Relaxed structures: Mg2CdZn3O6

One point defect at a time was put into Mg2CdZn3O6: Mg vacancy (site 1 of 2); Zn vacancy (site 3 of 3); Cd interstitial. The perfect cell has 24 atoms. Its lattice was held, and the atoms relaxed.

Mg2CdZn3O6 (Pm), relaxed in r2SCAN:
{"group": "Pm", "cell": {"a": 4.592, "b": 3.275, "c": 9.927, "beta": 90.02}, "sites": [["Cd", "1a", 0.0091, 0, 0.6656], ["Mg", "1b", 0.4972, 0.5, 0.8438], ["Mg", "1b", 0.5002, 0.5, 0.1674], ["O", "1a", 0.2598, 0, 0.1663], ["O", "1a", 0.2621, 0, 0.8516], ["O", "1a", 0.2646, 0, 0.4814], ["O", "1b", 0.6931, 0.5, 0.668], ["O", "1b", 0.7515, 0.5, 0.0048], ["O", "1b", 0.7569, 0.5, 0.328], ["Zn", "1a", 0.0014, 0, 0.3255], ["Zn", "1a", 0.9975, 0, 0.0076], ["Zn", "1b", 0.5065, 0.5, 0.4901]]}

Mg2CdZn3O6 (Pm), relaxed in PBEsol:
{"group": "Pm", "cell": {"a": 4.585, "b": 3.277, "c": 9.923, "beta": 90.0}, "sites": [["Cd", "1a", 0.0096, 0, 0.3346], ["Mg", "1b", 0.4974, 0.5, 0.1569], ["Mg", "1b", 0.4996, 0.5, 0.8322], ["O", "1a", 0.258, 0, 0.8336], ["O", "1a", 0.2609, 0, 0.1488], ["O", "1a", 0.2651, 0, 0.5183], ["O", "1b", 0.6956, 0.5, 0.3328], ["O", "1b", 0.752, 0.5, 0.9953], ["O", "1b", 0.7575, 0.5, 0.6713], ["Zn", "1a", 0.0009, 0, 0.6741], ["Zn", "1a", 0.9969, 0, 0.9926], ["Zn", "1b", 0.5065, 0.5, 0.5096]]}

Mg2CdZn3O6 (Pm), relaxed in r2SCAN+D3(BJ)-ATM:
{"group": "Pm", "cell": {"a": 4.578, "b": 3.267, "c": 9.907, "beta": 90.02}, "sites": [["Cd", "1a", 0.0095, 0, 0.6656], ["Mg", "1b", 0.4973, 0.5, 0.8439], ["Mg", "1b", 0.5001, 0.5, 0.1674], ["O", "1a", 0.26, 0, 0.1663], ["O", "1a", 0.2622, 0, 0.8517], ["O", "1a", 0.2645, 0, 0.4813], ["O", "1b", 0.6926, 0.5, 0.6681], ["O", "1b", 0.7514, 0.5, 0.0048], ["O", "1b", 0.7568, 0.5, 0.3279], ["Zn", "1a", 0.0012, 0, 0.3254], ["Zn", "1a", 0.9974, 0, 0.0077], ["Zn", "1b", 0.5067, 0.5, 0.4901]]}

A neutral Mg vacancy (site 1 of 2) in Mg2CdZn3O6 (Pm), 24-atom cell, spin-polarized, relaxed in r2SCAN:
23
Lattice="-4.5922 3.275 0.0008 4.5922 3.275 -0.0008 0.0016 3.275 -9.9272" pbc="T T T"
O -1.087 8.187 -9.869
Zn -0.014 3.295 -9.835
Zn -0.014 6.53 -9.835
O -1.019 4.912 -9.614
Mg 2.278 4.912 -8.316
Mg -2.357 4.912 -8.23
O 1.179 6.544 -8.248
O -3.414 6.556 -8.247
Zn -0.027 3.282 -6.696
O 3.462 4.912 -6.739
Zn -0.027 6.543 -6.696
O -1.143 4.912 -6.643
O 1.202 3.274 -5.17
O 1.202 6.551 -5.17
Zn 2.304 4.912 -5.148
Zn -2.287 4.912 -5.043
O 3.302 4.912 -3.553
Cd 0.072 3.267 -3.291
O -1.359 4.912 -3.331
Cd 0.072 6.558 -3.291
Mg -2.174 4.912 -1.568
O 1.09 3.038 -1.446
O -3.502 3.512 -1.445

A neutral Mg vacancy (site 1 of 2) in Mg2CdZn3O6 (Pm), 24-atom cell, spin-polarized, relaxed in PBEsol:
23
Lattice="-4.5848 3.2772 0 4.5848 3.2772 0 0 3.2772 -9.9235" pbc="T T T"
O -1.092 8.193 -9.866
Zn -0.012 3.295 -9.847
Zn -0.012 6.537 -9.847
O -1.001 4.916 -9.62
Mg 2.267 4.916 -8.308
Mg -2.348 4.916 -8.239
O -3.418 6.556 -8.243
O 1.167 6.553 -8.243
Zn -0.029 3.285 -6.69
O 3.458 4.916 -6.724
Zn -0.029 6.547 -6.69
O -1.141 4.916 -6.632
O 1.197 3.281 -5.161
O 1.197 6.55 -5.161
Zn 2.298 4.916 -5.134
Zn -2.294 4.916 -5.042
O 3.322 4.916 -3.562
Cd 0.069 3.273 -3.274
O -1.357 4.916 -3.342
Cd 0.069 6.559 -3.274
Mg -2.196 4.916 -1.571
O 1.094 3.08 -1.453
O -3.49 3.475 -1.453

A neutral Mg vacancy (site 1 of 2) in Mg2CdZn3O6 (Pm), 24-atom cell, spin-polarized, relaxed in r2SCAN+D3(BJ)-ATM:
23
Lattice="-4.5777 3.2669 0.0008 4.5777 3.2669 -0.0008 0.0018 3.2669 -9.907" pbc="T T T"
Zn -0.013 3.286 -9.819
Zn -0.013 6.514 -9.819
O -1.084 8.167 -9.847
O -1.02 4.9 -9.612
Mg 2.271 4.9 -8.297
Mg -2.349 4.9 -8.223
O -3.404 6.54 -8.231
O 1.174 6.528 -8.232
Zn -0.028 3.274 -6.683
O 3.449 4.9 -6.72
Zn -0.028 6.526 -6.683
O -1.143 4.9 -6.636
O 1.195 3.266 -5.158
O 1.195 6.535 -5.158
Zn 2.297 4.9 -5.129
Zn -2.28 4.9 -5.037
O 3.282 4.9 -3.528
Cd 0.074 3.258 -3.279
O -1.357 4.9 -3.327
Cd 0.074 6.542 -3.279
Mg -2.166 4.9 -1.564
O 1.099 3.044 -1.442
O -3.479 3.49 -1.441

A neutral Zn vacancy (site 3 of 3) in Mg2CdZn3O6 (Pm), 24-atom cell, spin-polarized, relaxed in r2SCAN:
23
Lattice="-4.5922 3.275 0.0008 4.5922 3.275 -0.0008 0.0016 3.275 -9.9272" pbc="T T T"
Zn 4.551 6.547 -9.857
Zn -0.041 6.553 -9.856
O -1.164 8.187 -9.912
O -1.153 4.912 -9.807
Mg 2.251 4.912 -8.301
O -3.413 6.546 -8.292
O 1.179 6.554 -8.293
Mg -2.309 4.912 -8.214
O 3.592 4.912 -6.907
Zn -0.001 3.256 -6.701
O -1.072 4.912 -6.66
Zn -0.001 6.569 -6.701
O 1.155 3.101 -5.18
O 1.155 6.724 -5.18
Zn -2.206 4.912 -5.053
Cd 0.063 3.281 -3.356
Cd 0.063 6.544 -3.356
O -1.385 4.912 -3.297
O 3.332 4.912 -3.04
Mg -2.328 4.912 -1.577
O -3.412 3.277 -1.463
O 1.18 3.272 -1.463
Mg 2.25 4.912 -1.455

A neutral Zn vacancy (site 3 of 3) in Mg2CdZn3O6 (Pm), 24-atom cell, spin-polarized, relaxed in PBEsol:
23
Lattice="-4.5848 3.2772 0 4.5848 3.2772 0 0 3.2772 -9.9235" pbc="T T T"
Zn -0.041 6.557 -9.856
Zn 4.544 6.552 -9.856
O -1.159 8.193 -9.909
O -1.147 4.916 -9.8
Mg 2.254 4.916 -8.286
O -3.418 6.555 -8.287
O 1.167 6.554 -8.287
Mg -2.314 4.916 -8.208
O 3.6 4.916 -6.89
Zn -0.002 3.26 -6.685
Zn -0.002 6.572 -6.685
O -1.077 4.916 -6.644
O 1.156 3.133 -5.173
O 1.156 6.699 -5.173
Zn -2.24 4.916 -5.052
Cd 0.059 3.281 -3.366
Cd 0.059 6.55 -3.366
O -1.381 4.916 -3.311
O 3.352 4.916 -3.046
Mg -2.329 4.916 -1.583
O -3.411 3.275 -1.469
O 1.174 3.28 -1.469
Mg 2.259 4.916 -1.469

A neutral Zn vacancy (site 3 of 3) in Mg2CdZn3O6 (Pm), 24-atom cell, spin-polarized, relaxed in r2SCAN+D3(BJ)-ATM:
23
Lattice="-4.5777 3.2669 0.0008 4.5777 3.2669 -0.0008 0.0018 3.2669 -9.907" pbc="T T T"
O -1.163 8.167 -9.886
O -1.151 4.9 -9.792
Zn -0.042 6.537 -9.836
Zn 4.536 6.53 -9.837
Mg 2.245 4.9 -8.276
O -3.404 6.529 -8.274
O 1.174 6.538 -8.275
Mg -2.302 4.9 -8.2
O 3.575 4.9 -6.874
Zn -0.001 3.248 -6.684
Zn -0.001 6.553 -6.684
O -1.069 4.9 -6.648
O 1.164 3.106 -5.172
O 1.164 6.694 -5.172
Zn -2.199 4.9 -5.042
Cd 0.065 3.272 -3.354
Cd 0.065 6.529 -3.354
O -1.382 4.9 -3.287
O 3.313 4.9 -3.052
Mg -2.321 4.9 -1.57
O -3.403 3.269 -1.461
O 1.175 3.265 -1.462
Mg 2.245 4.9 -1.46

A neutral Cd interstitial in Mg2CdZn3O6 (Pm), 24-atom cell, relaxed in r2SCAN:
25
Lattice="-4.5922 3.275 0.0008 4.5922 3.275 -0.0008 0.0016 3.275 -9.9272" pbc="T T T"
Zn 0.081 9.754 -9.921
O -0.971 8.105 -9.616
Mg -2.348 4.702 -8.579
O 1.185 6.328 -8.518
O -3.317 6.372 -8.309
Mg 2.295 4.75 -8.205
O -1.081 4.642 -7.155
Zn -0.12 6.34 -6.99
Zn 0.043 3.075 -6.8
O 3.49 4.755 -6.687
Cd -2.298 4.573 -5.406
O 0.83 6.178 -5.348
Zn 2.229 4.888 -5.238
O 1.059 3.268 -5.097
Zn 2.265 2.902 -3.471
Cd -0.517 3.592 -3.487
O 3.046 4.815 -3.421
Cd 0.499 7.024 -3.311
O -0.833 5.472 -2.456
O 1.14 3.241 -1.724
Mg 2.195 4.939 -1.659
O -3.109 3.414 -1.343
Mg -2.189 5.069 -1.14
O -1.137 1.475 -0.195
Zn -0.09 3.137 -0.108

A neutral Cd interstitial in Mg2CdZn3O6 (Pm), 24-atom cell, relaxed in PBEsol:
25
Lattice="-4.5848 3.2772 0 4.5848 3.2772 0 0 3.2772 -9.9235" pbc="T T T"
Zn -4.516 6.498 -9.902
O -0.969 8.119 -9.623
Mg -2.355 4.715 -8.568
O 1.173 6.339 -8.506
O -3.319 6.389 -8.306
Mg 2.292 4.763 -8.198
O -1.082 4.647 -7.136
Zn -0.12 6.342 -6.978
Zn 0.047 3.082 -6.792
O 3.5 4.76 -6.684
Cd -2.299 4.556 -5.397
O 0.825 6.167 -5.333
Zn 2.245 4.899 -5.233
O 1.082 3.266 -5.104
Zn 2.246 2.909 -3.477
Cd -0.501 3.569 -3.496
O 3.054 4.813 -3.418
Cd 0.496 7.024 -3.311
O -0.843 5.45 -2.505
O 1.137 3.249 -1.717
Mg 2.188 4.949 -1.659
O -3.133 3.415 -1.345
Mg -2.188 5.064 -1.157
O -1.136 1.489 -0.187
Zn -0.088 3.144 -0.104

A neutral Cd interstitial in Mg2CdZn3O6 (Pm), 24-atom cell, relaxed in r2SCAN+D3(BJ)-ATM:
25
Lattice="-4.5777 3.2669 0.0008 4.5777 3.2669 -0.0008 0.0018 3.2669 -9.907" pbc="T T T"
Zn 0.087 9.729 -9.905
O -0.962 8.083 -9.587
Mg -2.344 4.68 -8.569
O 1.178 6.301 -8.509
O -3.304 6.348 -8.291
Mg 2.287 4.731 -8.184
O -1.077 4.622 -7.148
Zn -0.122 6.319 -6.981
Zn 0.045 3.06 -6.785
O 3.477 4.737 -6.669
Cd -2.291 4.56 -5.402
O 0.817 6.163 -5.333
Zn 2.216 4.877 -5.225
O 1.051 3.257 -5.082
Zn 2.271 2.891 -3.466
Cd -0.521 3.599 -3.478
O 3.038 4.808 -3.417
Cd 0.505 7.026 -3.3
O -0.815 5.475 -2.43
O 1.129 3.234 -1.729
Mg 2.181 4.93 -1.663
O -3.085 3.417 -1.337
Mg -2.18 5.075 -1.124
O -1.138 1.463 -0.203
Zn -0.1 3.124 -0.115
